Relaxed structures: TaSi2C3

One point defect at a time was put into TaSi2C3: Si vacancy (site 2 of 4); Si vacancy (site 4 of 4); Ta vacancy (site 1 of 2). The perfect cell has 36 atoms. Its lattice was held, and the atoms relaxed.

A neutral Si vacancy (site 2 of 4) in TaSi2C3 (Cm), 36-atom cell, relaxed in r2SCAN:
35
Lattice="-6.0143 -4.7649 0.0614 -6.0143 4.7649 0.0614 2.1631 0 -7.3528" pbc="T T T"
C -0.022 -1.588 -7.167
C -0.111 1.6 -7.162
C -6.126 -0.012 -7.101
C -2.651 -3.182 -6.927
C -2.651 0.006 -6.927
C -2.651 3.177 -6.7
Ta -2.958 -1.588 -5.72
Ta -3.015 1.552 -5.598
Ta -9.029 0.037 -5.537
Si -5.854 -3.179 -5.169
Si -5.854 0.002 -5.169
Si -5.829 3.177 -5.161
C -4.862 -1.588 -4.714
C 1.128 -0.009 -4.698
C -4.886 1.597 -4.637
C -7.504 0.17 -4.356
C -1.489 1.419 -4.418
C -1.495 -1.588 -4.246
Si -1.757 0.022 -3.287
Si -7.771 1.566 -3.226
Si -4.473 -1.588 -2.832
Si -4.524 1.586 -2.777
Si -10.539 0.002 -2.716
C -3.459 -3.182 -2.321
C -3.459 0.005 -2.321
C -0.298 0.066 -2.102
C -6.126 -1.588 -1.989
C -6.312 1.522 -2.041
C -3.967 3.177 -2.011
Ta -6.223 3.177 -0.862
Ta -6.459 -3.12 -0.8
Ta -6.459 -0.057 -0.8
Si -3.12 -0.015 -0.414
Si -9.134 1.604 -0.352
Si -9.223 -1.588 -0.275

A neutral Si vacancy (site 2 of 4) in TaSi2C3 (Cm), 36-atom cell, relaxed in PBEsol:
35
Lattice="-5.9928 -4.7484 0.0687 -5.9928 4.7484 0.0687 2.1644 0 -7.3488" pbc="T T T"
C 0.006 -1.583 -7.158
C -6.077 -0.009 -7.08
C -0.084 1.592 -7.148
C -2.615 -3.175 -6.925
C -2.615 0.009 -6.925
C -2.622 3.166 -6.691
Ta -2.954 -1.583 -5.719
Ta -3.015 1.544 -5.596
Ta -9.008 0.039 -5.527
Si -5.826 -3.167 -5.155
Si -5.826 0.002 -5.155
Si -5.807 3.166 -5.149
C -4.839 -1.583 -4.702
C 1.12 -0.009 -4.686
C -4.873 1.591 -4.617
C -1.491 1.432 -4.406
C -1.496 -1.583 -4.255
C -7.484 0.151 -4.338
Si -1.761 0.022 -3.289
Si -7.754 1.56 -3.22
Si -4.458 -1.583 -2.824
Si -4.502 1.579 -2.763
Si -10.495 0.004 -2.694
C -3.448 -3.166 -2.313
C -3.448 0 -2.313
C -0.302 0.064 -2.104
C -6.128 -1.583 -1.997
C -6.295 1.519 -2.035
C -3.943 3.166 -1.995
Ta -6.423 -3.112 -0.789
Ta -6.423 -0.053 -0.789
Ta -6.206 3.166 -0.842
Si -3.088 -0.017 -0.414
Si -9.168 -1.583 -0.26
Si -9.081 1.6 -0.346

A neutral Si vacancy (site 4 of 4) in TaSi2C3 (Cm), 36-atom cell, relaxed in r2SCAN:
35
Lattice="-6.0143 -4.7649 0.0614 -6.0143 4.7649 0.0614 2.1631 0 -7.3528" pbc="T T T"
C -0.185 -1.588 -7.143
C -5.885 0.231 -7.052
C 0.129 1.358 -7.113
C -2.618 -3.206 -6.867
C -2.618 0.029 -6.867
C -2.884 3.177 -6.656
Ta -2.99 -1.588 -5.7
Ta -3.135 1.557 -5.588
Ta -9.149 0.031 -5.526
Si -5.86 -3.18 -5.202
Si -5.86 0.003 -5.202
Si -5.881 3.177 -5.151
C -4.888 -1.588 -4.719
C 1.017 0.016 -4.684
C -4.998 1.573 -4.623
C -1.535 -1.588 -4.255
C -1.509 1.576 -4.308
C -7.523 0.012 -4.246
Si -1.731 0.014 -3.256
Si -7.785 -1.588 -3.22
Si -7.745 1.575 -3.195
Si -4.498 -1.588 -2.842
Si -10.492 -0.044 -2.752
Si -4.478 1.632 -2.813
C -3.492 3.177 -2.66
C -3.47 -3.187 -2.318
C -3.47 0.01 -2.318
C -6.257 -1.588 -2.091
C -0.231 -0.033 -2.071
C -6.246 1.621 -2.01
Ta -6.398 -3.174 -0.759
Ta -6.398 -0.002 -0.759
Ta -6.483 3.177 -0.676
Si -3.129 0.024 -0.41
Si -9.143 1.564 -0.348

A neutral Ta vacancy (site 1 of 2) in TaSi2C3 (Cm), 36-atom cell, relaxed in r2SCAN:
35
Lattice="-6.0143 -4.7649 0.0614 -6.0143 4.7649 0.0614 2.1631 0 -7.3528" pbc="T T T"
C -0.128 -1.601 -7.177
C -0.128 1.601 -7.177
C -2.704 -3.105 -6.866
C -6.449 0 -6.925
C -2.663 0 -6.886
C -2.704 3.105 -6.866
Ta -3.033 -1.503 -5.695
Ta -3.033 1.503 -5.695
Ta -8.896 0 -5.649
Si -5.837 -3.172 -5.193
Si -5.876 0 -5.167
Si -5.837 3.172 -5.193
C 1.19 0 -4.803
C -4.902 -1.576 -4.7
C -4.902 1.576 -4.7
C -1.502 -1.6 -4.292
C -1.502 1.6 -4.292
C -7.516 0 -4.129
Si -1.717 0 -3.284
Si -7.698 -1.588 -3.114
Si -7.698 1.588 -3.114
Si -4.517 -1.577 -2.798
Si -10.481 0 -2.779
Si -4.517 1.577 -2.798
C -3.464 -3.172 -2.306
C -3.457 0 -2.333
C -3.464 3.172 -2.306
C -0.219 0 -2.1
C -6.208 -1.667 -2.032
C -6.208 1.667 -2.032
Ta -6.446 -3.127 -0.778
Ta -6.446 3.127 -0.778
Si -3.217 0 -0.423
Si -9.181 -1.567 -0.333
Si -9.181 1.567 -0.333

A neutral Ta vacancy (site 1 of 2) in TaSi2C3 (Cm), 36-atom cell, relaxed in PBEsol:
35
Lattice="-5.9928 -4.7484 0.0687 -5.9928 4.7484 0.0687 2.1644 0 -7.3488" pbc="T T T"
C -0.112 -1.589 -7.167
C -0.112 1.589 -7.167
C -2.662 -3.103 -6.858
C -6.385 0 -6.923
C -2.663 0 -6.886
C -2.662 3.103 -6.858
Ta -3.03 -1.508 -5.693
Ta -3.03 1.508 -5.693
Ta -8.891 0 -5.628
Si -5.816 -3.162 -5.181
Si -5.852 0 -5.152
Si -5.816 3.162 -5.181
C 1.18 0 -4.791
C -4.881 -1.572 -4.683
C -4.881 1.572 -4.683
C -1.503 -1.594 -4.29
C -1.503 1.594 -4.29
C -7.491 0 -4.126
Si -1.714 0 -3.276
Si -7.675 -1.587 -3.107
Si -7.675 1.587 -3.107
Si -4.493 -1.572 -2.787
Si -10.439 0 -2.759
Si -4.493 1.572 -2.787
C -3.446 -3.16 -2.302
C -3.44 0 -2.325
C -3.446 3.16 -2.302
C -0.215 0 -2.096
C -6.185 -1.653 -2.014
C -6.185 1.653 -2.014
Ta -6.416 -3.122 -0.758
Ta -6.416 3.122 -0.758
Si -3.203 0 -0.418
Si -9.125 -1.563 -0.332
Si -9.125 1.563 -0.332
